Crystal record: C6H14AgN4O12 (P-1)

This crystal was derived from C6H14CuN4O12 (P-1) by replacing Cu by Ag.

We optimised the atoms and lattice with plane-wave r2SCAN+D3(BJ), keeping the symmetry. For comparison we relaxed it with rVV10.

Computing times, on virtual CPUs of a shared AMD EPYC server
Method | k-points | One run
r2SCAN+D3(BJ) | 6×5×3 | 3.1 min on 1 CPU
rVV10 | 6×5×3 | 1.8 min on 1 CPU
r2SCAN | 6×5×3 | 2.3 min on 2 CPUs
HSE06+D3(BJ) | 6×5×3 | 2.9 min on 12 CPUs
One run is the wall time to compute the 37-atom cell from scratch, at fixed geometry with those k-points, plus any analysis of its bands, orbitals and charges, which differs between methods.

The formation energy's elemental references include diamond-cubic C. The density of states is a broadened average over interpolated bands, and can be 20% or more from the value at the Fermi level itself.

data_C6H14AgN4O12
_symmetry_space_group_name_H-M 'P-1'
_symmetry_Int_Tables_number 2
_cell_length_a 5.221
_cell_length_b 6.753
_cell_length_c 10.317
_cell_angle_alpha 76.63
_cell_angle_beta 86.27
_cell_angle_gamma 71.36
loop_
_atom_site_label
_atom_site_fract_x
_atom_site_fract_y
_atom_site_fract_z
H1 0.2353 0.3698 0.5429
H2 0.8563 0.1629 0.404
H3 0.5151 0.3307 0.3796
H4 0.2217 0.2823 0.034
H5 0.2248 0.1272 0.1809
H6 0.5034 0.5864 0.1208
H7 0.8014 0.4249 0.1104
C1 0.2431 0.1729 0.7236
C2 0.0443 0.673 0.2619
C3 0.6211 0.1466 0.5664
N1 0.3576 0.2407 0.6071
N2 0.6692 0.2264 0.4399
O1 0.344 0.0109 0.8082
O2 0.1646 0.7156 0.1534
O3 0.1408 0.5187 0.3551
O4 0.7917 0.0061 0.6434
O5 0.1145 0.2097 0.1011
O6 0.6919 0.5744 0.1
Ag1 0 0 0

Method | Formation energy (eV/atom) | Volume per atom (Å³) | Density of states within 0.4 eV of E_F (states/eV per atom)
r2SCAN+D3(BJ) | −0.821 | 9.06 | 0.08
rVV10 | −0.824 | 9.30 | 0.11

It has no band gap in r2SCAN+D3(BJ), and the states at the Fermi level are mainly O p and Ag d. It has none in HSE06+D3(BJ) either.